Relaxed structures: Ti3Se

In Ti3Se, every Ti atom was replaced by Fe, Ge or Zr. Each began in the structure of Ti3Se, and the atoms and the lattice relaxed within its symmetry.

Ti3Se (Cmcm), relaxed in PBEsol (our DFT code):
{"group": "Cmcm", "cell": {"a": 3.377, "b": 9.432, "c": 7.941}, "sites": [["Se", "4c", 0, 0.2334, 0.25], ["Ti", "4c", 0, 0.0532, 0.75], ["Ti", "8f", 0, 0.3648, 0.5411]]}

Ti3Se (Cmcm), relaxed in HSE06 (our DFT code):
{"group": "Cmcm", "cell": {"a": 3.404, "b": 9.504, "c": 7.936}, "sites": [["Se", "4c", 0, 0.2305, 0.25], ["Ti", "4c", 0, 0.0557, 0.75], ["Ti", "8f", 0, 0.3642, 0.5398]]}

Ti3Se (Cmcm), relaxed in HISS (our DFT code):
{"group": "Cmcm", "cell": {"a": 3.397, "b": 9.509, "c": 7.889}, "sites": [["Se", "4c", 0, 0.2288, 0.25], ["Ti", "4c", 0, 0.0571, 0.75], ["Ti", "8f", 0, 0.3642, 0.5383]]}

Ti3Se (Cmcm), relaxed in vdW-DF-cx (SIESTA):
{"group": "Cmcm", "cell": {"a": 3.38, "b": 9.521, "c": 8.061}, "sites": [["Se", "4c", 0, 0.2307, 0.25], ["Ti", "4c", 0, 0.0539, 0.75], ["Ti", "8f", 0, 0.3668, 0.5385]]}

Fe3Se (Cmcm), spin-polarized, relaxed in PBEsol (our DFT code):
{"group": "Cmcm", "cell": {"a": 2.976, "b": 9.964, "c": 6.548}, "sites": [["Fe", "4c", 0, 0.0258, 0.75], ["Fe", "8f", 0, 0.3751, 0.5425], ["Se", "4c", 0, 0.248, 0.25]]}

Fe3Se (Cmcm), spin-polarized, relaxed in HSE06 (our DFT code):
{"group": "Cmcm", "cell": {"a": 3.338, "b": 10.652, "c": 6.841}, "sites": [["Fe", "4c", 0, 0.0153, 0.75], ["Fe", "8f", 0, 0.3906, 0.5418], ["Se", "4c", 0, 0.2443, 0.25]]}

Fe3Se (Cmcm), spin-polarized, relaxed in HISS (our DFT code):
{"group": "Cmcm", "cell": {"a": 3.425, "b": 10.622, "c": 7.006}, "sites": [["Fe", "4c", 0, 0.0356, 0.75], ["Fe", "8f", 0, 0.3902, 0.5472], ["Se", "4c", 0, 0.2451, 0.25]]}

Ge3Se (Cmcm), unstable to distortion according to a learned potential, relaxed in r2SCAN (our DFT code):
{"group": "Cmcm", "cell": {"a": 3.417, "b": 9.96, "c": 9.689}, "sites": [["Ge", "4c", 0, 0.0818, 0.25], ["Ge", "8f", 0, 0.3593, 0.524], ["Se", "4c", 0, 0.3773, 0.25]]}

Ge3Se (Cmcm), unstable to distortion according to a learned potential, relaxed in PBEsol (our DFT code):
{"group": "Cmcm", "cell": {"a": 3.374, "b": 9.803, "c": 9.616}, "sites": [["Ge", "4c", 0, 0.086, 0.25], ["Ge", "8f", 0, 0.3611, 0.5251], ["Se", "4c", 0, 0.3725, 0.25]]}

Ge3Se (Cmcm), unstable to distortion according to a learned potential, relaxed in HSE06 (our DFT code):
{"group": "Cmcm", "cell": {"a": 3.359, "b": 9.988, "c": 9.728}, "sites": [["Ge", "4c", 0, 0.0778, 0.25], ["Ge", "8f", 0, 0.3592, 0.5239], ["Se", "4c", 0, 0.3763, 0.25]]}

Ge3Se (Cmcm), unstable to distortion according to a learned potential, relaxed in HISS (our DFT code):
{"group": "Cmcm", "cell": {"a": 3.347, "b": 10.021, "c": 9.703}, "sites": [["Ge", "4c", 0, 0.075, 0.25], ["Ge", "8f", 0, 0.3579, 0.5232], ["Se", "4c", 0, 0.3788, 0.25]]}

Zr3Se (Cmcm), relaxed in PBEsol (our DFT code):
{"group": "Cmcm", "cell": {"a": 3.654, "b": 10.175, "c": 8.637}, "sites": [["Se", "4c", 0, 0.232, 0.25], ["Zr", "4c", 0, 0.0541, 0.75], ["Zr", "8f", 0, 0.3626, 0.5433]]}

Zr3Se (Cmcm), relaxed in HSE06 (our DFT code):
{"group": "Cmcm", "cell": {"a": 3.692, "b": 10.315, "c": 8.65}, "sites": [["Se", "4c", 0, 0.2297, 0.25], ["Zr", "4c", 0, 0.0567, 0.75], ["Zr", "8f", 0, 0.3624, 0.5424]]}

Zr3Se (Cmcm), relaxed in HISS (our DFT code):
{"group": "Cmcm", "cell": {"a": 3.682, "b": 10.339, "c": 8.658}, "sites": [["Se", "4c", 0, 0.2282, 0.25], ["Zr", "4c", 0, 0.0585, 0.75], ["Zr", "8f", 0, 0.3626, 0.5417]]}

Zr3Se (Cmcm), relaxed in vdW-DF-cx (SIESTA):
{"group": "Cmcm", "cell": {"a": 3.646, "b": 10.242, "c": 8.766}, "sites": [["Se", "4c", 0, 0.2296, 0.25], ["Zr", "4c", 0, 0.0553, 0.75], ["Zr", "8f", 0, 0.3645, 0.5413]]}

Zr3Se (Cmcm), held on the lattice of Ti3Se, relaxed in r2SCAN (our DFT code):
{"group": "Cmcm", "cell": {"a": 3.41, "b": 9.534, "c": 8.014}, "sites": [["Se", "4c", 0, 0.2306, 0.25], ["Zr", "4c", 0, 0.0555, 0.75], ["Zr", "8f", 0, 0.3665, 0.5404]]}

Zr3Se (Cmcm), held on the lattice of Ti3Se, relaxed in PBEsol (our DFT code):
{"group": "Cmcm", "cell": {"a": 3.377, "b": 9.432, "c": 7.941}, "sites": [["Se", "4c", 0, 0.2312, 0.25], ["Zr", "4c", 0, 0.0553, 0.75], ["Zr", "8f", 0, 0.367, 0.5411]]}

Zr3Se (Cmcm), held on the lattice of Ti3Se, relaxed in HSE06 (our DFT code):
{"group": "Cmcm", "cell": {"a": 3.404, "b": 9.505, "c": 7.935}, "sites": [["Se", "4c", 0, 0.231, 0.25], ["Zr", "4c", 0, 0.0555, 0.75], ["Zr", "8f", 0, 0.3659, 0.541]]}

Zr3Se (Cmcm), held on the lattice of Ti3Se, relaxed in HISS (our DFT code):
{"group": "Cmcm", "cell": {"a": 3.397, "b": 9.508, "c": 7.893}, "sites": [["Se", "4c", 0, 0.231, 0.25], ["Zr", "4c", 0, 0.0557, 0.75], ["Zr", "8f", 0, 0.3655, 0.5409]]}
